Nb2WVS8 (Pmm2)

This crystal was modelled from Ta2WVS8 (Pmm2; itself made from WS2 by substitution) by replacing Ta by Nb.

How was it computed?
r2SCAN+D3(BJ): meta-GGA DFT (our DFT code), gave the structure
HSE06+D3(BJ): hybrid DFT (our DFT code), at the r2SCAN+D3(BJ) geometry
rVV10: plane-wave DFT (our DFT code), relaxed for itself

Computing times, on virtual CPUs of a shared Intel Xeon server
Method | k-points | One run
r2SCAN+D3(BJ) (our DFT code) | 9×3×5 | 2.7 min on 2 CPUs
r2SCAN+D3(BJ) (VASP) | 9×3×5 | not given
rVV10 (our DFT code) | 9×3×5 | 2 min on 2 CPUs
r2SCAN+D3(BJ)-ATM (our DFT code) | 9×3×5 | 3.8 min on 1 CPU
HSE06+D3(BJ) (our DFT code) | 9×3×5 | 3.6 min on 8 CPUs
PBEsol+DMFT (w2dynamics) | 10×6×4 | not given
One run is the wall time to compute the 12-atom cell from scratch, at fixed geometry with those k-points, plus any analysis of its bands, orbitals and charges, which differs between methods. DMFT's k-points and times are for primitive cells, which can have fewer atoms, and one run covers its bands and all the iterations of its loop.

r2SCAN+D3(BJ) tends to overstate a metal's moments. The formation energy's elemental references include the S8 molecule. HSE06+D3(BJ) tends to make a metal's bands too wide and its moments too large, so a GGA is often nearer to measurement. The density of states is a broadened average over interpolated bands, and can be 20% or more from the value at the Fermi level itself. The spins were started parallel, and another order may lie lower.

What does the calculation predict?
Property | Method and value
Formation energy (eV/atom) | r2SCAN+D3(BJ) gives −1.165, rVV10 gives −1.046
Spin moment per atom (μB) | r2SCAN+D3(BJ) gives 0.20, HSE06+D3(BJ) gives 0.21, rVV10 gives 0.15
Volume per atom (Å³) | r2SCAN+D3(BJ) gives 18.69, rVV10 gives 19.27
Density of states within 0.4 eV of E_F (states/eV per atom) | r2SCAN+D3(BJ) gives 0.32, HSE06+D3(BJ) gives 0.14, rVV10 gives 0.47

It has no band gap in r2SCAN+D3(BJ), and the states at the Fermi level are mainly Nb d, S p and W d. It has none in HSE06+D3(BJ) either. With 12×4×7 k-points in place of 9×3×5, r2SCAN+D3(BJ) gives a spin moment per atom of 0.17 μB. Dynamical mean-field theory (PBEsol+DMFT in w2dynamics; U = 3 eV and J = 0.48 eV on Nb d; U = 4.9 eV and J = 0.64 eV on V d; a static U of 3 eV on S p) describes the paramagnet at 600 K. Such results depend on U and J, and some true Mott insulators stay metals. The paramagnet is a metal whose quasiparticles are damped, so its mass enhancement is rough. It has a mass enhancement of 1.4 and unscreened d moments of up to 0.7 μB.

Where are the atoms?
The crystal is orthorhombic (Pmm2). Its primitive cell in POSCAR format:
Nb2WVS8
1.0
3.2617 0 0
0 12.1817 0
0 0 5.645
S V Nb W
8 1 2 1
Direct
0.5 0.3732 0.8408
0.5 0.8712 0.1626
0.5 0.6268 0.8408
0.5 0.1288 0.1626
0 0.3769 0.3241
0 0.8749 0.6732
0 0.6231 0.3241
0 0.1251 0.6732
0.5 0.5 0.1655
0 0 0.3275
0 0.5 0.6653
0.5 0 0.8403